Relaxed structures: Cd2Hg4S3Te3

In Cd2Hg4S3Te3, every Cd atom was replaced by Mg, Zn or Pb. Each began in the structure of Cd2Hg4S3Te3, and the atoms and the lattice relaxed within its symmetry.

Zn2Hg4S3Te3 (P3m1), held on the lattice of Cd2Hg4S3Te3, relaxed in PBEsol (VASP):
{"group": "P3m1", "cell": {"a": 4.373, "c": 21.466}, "sites": [["Hg", "1a", 0, 0, 0.0153], ["Hg", "1a", 0, 0, 0.4818], ["Hg", "1b", "1/3", "2/3", 0.8272], ["Hg", "1c", "2/3", "1/3", 0.6391], ["S", "1a", 0, 0, 0.3615], ["S", "1b", "1/3", "2/3", 0.2238], ["S", "1c", "2/3", "1/3", 0.5207], ["Te", "1a", 0, 0, 0.8844], ["Te", "1b", "1/3", "2/3", 0.6963], ["Te", "1c", "2/3", "1/3", 0.0716], ["Zn", "1b", "1/3", "2/3", 0.3326], ["Zn", "1c", "2/3", "1/3", 0.1957]]}
